Relaxed structures: KLaSiS4

In KLaSiS4, one K atom in 4 was replaced by Ca, Sr or Pb. All runs used one cell of 28 atoms, in which the atoms and the lattice relaxed.

Ca substituting for K in KLaSiS4 (P21), 1 in 4, relaxed in r2SCAN:
28
Lattice="4.1653 0.0189 8.0415 -6.6644 6.5794 -0.0734 -6.665 -6.5748 -0.1022" pbc="T T T"
La -8.608 -3.178 0.311
La -8.585 3.276 0.309
S -7.648 -0.15 0.409
S -0.825 -0.255 0.498
Si -5.263 -3.284 1.481
Si -5.261 3.142 1.483
S -10.64 1.65 1.768
S -4.107 4.889 1.809
S -4.016 -1.606 1.858
S -3.908 1.56 1.905
S -6.955 -3.118 2.717
S -6.946 2.903 2.725
Ca -6.011 0.031 3.42
K 0.401 0.055 3.492
K -2.886 -3.312 4.492
K -2.888 3.322 4.5
S -2.227 -0.051 5.15
S -8.838 -0.023 5.05
S -5.276 -1.622 5.899
S -5.176 1.651 5.954
S 1.434 -1.653 6.105
S 1.537 1.644 6.219
Si -3.934 -0.03 6.357
Si 2.778 -0.056 6.487
La -7.244 0.077 7.446
S -1.636 -3.351 7.463
La -0.613 0.028 7.541
S -1.625 3.03 7.465

Ca substituting for K in KLaSiS4 (P21), 1 in 4, relaxed in PBEsol:
28
Lattice="4.0772 0.0034 7.9666 -6.5603 6.4613 -0.0661 -6.5516 -6.4473 -0.0744" pbc="T T T"
La -8.469 -3.118 0.338
La -8.446 3.191 0.322
S -0.82 -0.229 0.518
S -7.543 -0.105 0.454
Si -5.159 -3.204 1.49
Si -5.169 3.09 1.484
S -10.46 1.589 1.782
S -4.009 4.835 1.82
S -3.878 -1.552 1.865
S -3.812 1.507 1.895
S -6.843 -2.975 2.737
S -6.849 2.828 2.731
Ca -5.932 -0.017 3.382
K 0.385 0.035 3.468
K -2.851 -3.263 4.47
K -2.867 3.243 4.468
S -8.703 -0.025 5.009
S -2.198 -0.054 5.096
S -5.228 -1.64 5.871
S -5.156 1.632 5.899
S 1.365 -1.672 6.056
S 1.45 1.623 6.151
Si -3.897 -0.034 6.316
Si 2.705 -0.067 6.425
S -1.617 -3.264 7.393
La -7.146 0.042 7.399
S -1.603 2.983 7.382
La -0.628 -0.002 7.487

Sr substituting for K in KLaSiS4 (P21), 1 in 4, spin-polarized, relaxed in r2SCAN:
28
Lattice="4.1432 -0.0004 8.1021 -6.6642 6.6076 -0.0655 -6.6551 -6.5986 -0.0686" pbc="T T T"
La -8.591 -3.215 0.345
La -8.58 3.328 0.33
S -7.591 -0.169 0.45
S -0.841 -0.235 0.493
Si -5.241 -3.315 1.499
Si -5.251 3.188 1.491
S -4.003 -1.622 1.841
S -10.609 1.66 1.817
S -4.07 4.917 1.821
S -3.915 1.586 1.899
S -6.943 3.036 2.741
S -6.933 -3.175 2.752
Sr -6.176 -0.026 3.426
K 0.392 0.016 3.513
K -2.911 3.296 4.543
K -2.898 -3.318 4.55
S -2.255 -0.065 5.23
S -8.849 -0.045 5.153
S -5.28 -1.652 6.041
S -5.185 1.638 6.091
S 1.416 -1.674 6.155
S 1.522 1.635 6.253
Si 2.75 -0.071 6.538
Si -3.944 -0.049 6.466
S -1.651 -3.434 7.549
S -1.646 3.053 7.535
La -0.61 0.03 7.598
La -7.256 0.059 7.568

Sr substituting for K in KLaSiS4 (P21), 1 in 4, spin-polarized, relaxed in PBEsol:
28
Lattice="4.0561 -0.0012 8.027 -6.5574 6.4881 -0.0486 -6.547 -6.4779 -0.0511" pbc="T T T"
La -8.442 3.247 0.347
La -8.454 -3.159 0.366
S -0.836 -0.231 0.512
S -7.487 -0.144 0.493
Si -5.145 -3.251 1.505
Si -5.159 3.135 1.493
S -10.413 1.594 1.83
S -3.973 4.863 1.829
S -3.891 -1.569 1.852
S -3.819 1.531 1.896
S -6.832 -3.095 2.764
S -6.844 2.971 2.752
Sr -6.071 -0.027 3.411
K 0.381 0.015 3.485
K -2.87 -3.261 4.521
K -2.883 3.237 4.513
S -8.717 -0.039 5.112
S -2.225 -0.061 5.176
S -5.241 -1.654 6.006
S -5.157 1.635 6.036
S 1.34 -1.677 6.101
S 1.439 1.63 6.191
Si -3.907 -0.044 6.423
Si 2.677 -0.07 6.476
S -1.632 -3.352 7.472
La -7.16 0.048 7.518
La -0.627 0.014 7.547
S -1.626 3.001 7.455

Pb substituting for K in KLaSiS4 (P21), 1 in 4, spin-polarized, relaxed in r2SCAN:
28
Lattice="4.1433 0.0044 8.3897 -6.6764 6.6381 -0.0562 -6.6367 -6.5985 -0.0834" pbc="T T T"
La -8.559 -3.109 0.333
S -7.734 -0.122 0.324
La -8.55 3.299 0.334
S -0.787 -0.311 0.548
Si -5.224 -3.324 1.528
Si -5.243 3.224 1.527
S -10.618 1.667 1.801
S -4.087 4.968 1.814
S -3.893 -1.682 1.89
S -3.818 1.671 1.946
S -6.912 -3.217 2.76
S -6.918 3.082 2.778
Pb -5.806 0.048 3.133
K 0.409 0.001 3.693
K -2.918 -3.385 4.72
K -2.908 3.388 4.728
S -2.276 -0.061 5.488
S -8.951 0.005 5.469
S -5.348 -1.671 6.291
S -5.21 1.722 6.353
S 1.357 -1.658 6.519
Si -4.039 -0.031 6.623
S 1.477 1.634 6.666
Si 2.711 -0.074 6.914
La -7.247 0.094 7.777
S -1.625 -3.34 7.855
S -1.634 3.019 7.863
La -0.728 0.016 7.98

Pb substituting for K in KLaSiS4 (P21), 1 in 4, spin-polarized, relaxed in PBEsol:
28
Lattice="4.0047 -0.012 8.2642 -6.5619 6.5317 -0.0145 -6.4992 -6.4691 -0.0276" pbc="T T T"
La -8.408 -3.04 0.395
S -7.619 -0.06 0.39
La -8.398 3.237 0.374
S -0.774 -0.313 0.572
Si -5.108 -3.235 1.564
Si -5.141 3.165 1.558
S -10.487 -1.558 1.841
S -3.754 -1.609 1.91
S -10.406 1.634 1.879
S -3.713 1.607 1.949
S -6.784 -3.074 2.813
S -6.814 2.99 2.81
Pb -5.704 0.008 3.179
K 0.378 0 3.65
K -2.883 -3.321 4.698
K -2.903 3.318 4.694
S -2.277 -0.056 5.415
S -8.814 0.013 5.45
S -5.344 -1.677 6.234
S -5.236 1.717 6.261
S 1.238 -1.67 6.415
Si -4.044 -0.021 6.547
S 1.357 1.614 6.553
Si 2.6 -0.089 6.805
S -1.648 -3.26 7.765
La -7.154 0.07 7.762
S -1.645 2.976 7.756
La -0.766 -0.004 7.888
